Relaxed structures: In2Te3

Sheets with different numbers of (0001) layers were taken from layered In2Te3, stacked as in the bulk. Each sheet stands free in vacuum, and its atoms and in-plane lattice relaxed.

A sheet of In2Te3 (R-3m), 2 layers, relaxed in PBE+D3(BJ) (Quantum ESPRESSO):
10
Lattice="4.2632 0 0 -2.1316 3.692 0 0 0 29.3068" pbc="T T F"
Te 0 2.461 6.517
In 2.132 1.231 8.009
Te 0 0 10.018
In 0 2.461 11.88
Te 2.132 1.231 13.442
Te 0 0 15.865
In 0 2.461 17.427
Te 2.132 1.231 19.289
In 0 0 21.297
Te 0 2.461 22.79
